Tetragonal LaYB8C4 from first principles

LaYB8C4 was modelled from LaB4C2 (P4/mmm; itself made from LaB6 by substitution) by replacing 50% of the La by Nd in an ordered pattern, then replacing Nd by Y.

We optimised the atoms and lattice with plane-wave LDA in VASP, keeping the symmetry. For comparison we relaxed it with the machine-learned potential PET-OMat-S.

Computing times, on virtual CPUs of a shared server
Method | k-points | One run
LDA (VASP) | 8×8×8 | 74 s on 4 CPUs
PET-OMat-S | n/a | under 1 s on 1 CPU
One run is the wall time to compute the 14-atom cell from scratch, at fixed geometry with those k-points, plus any analysis of its bands, orbitals and charges, which differs between methods.

A machine-learned potential finds that this structure, once disturbed, distorts and gains at least 6 meV per atom. The density of states is a broadened average over interpolated bands, and can be 20% or more from the value at the Fermi level itself. The formation energy's elemental references include diamond-cubic C.

Tetragonal, I4/mmm (No. 139), with a = 5.853 Å, c = 7.329 Å
B 16k (0.153, 0.347, 1/4)
C 8g (0, 1/2, 0.099)
Y 2a (0, 0, 0)
La 2b (0, 0, 1/2)

At 0 K, PET-OMat-S finds it unstable, with imaginary vibration at the zone centre (down to 123i cm⁻¹). In LDA it is unstable against its elements.

Property | Method and value
Formation energy (eV/atom) | LDA gives 0.066, PET-OMat-S gives 0.029
Volume per atom (Å³) | LDA gives 8.97, PET-OMat-S gives 9.26
Bulk modulus (GPa) | PET-OMat-S gives 218
Density of states within 0.4 eV of E_F (states/eV per atom) | LDA gives 0.27

It has no band gap in LDA.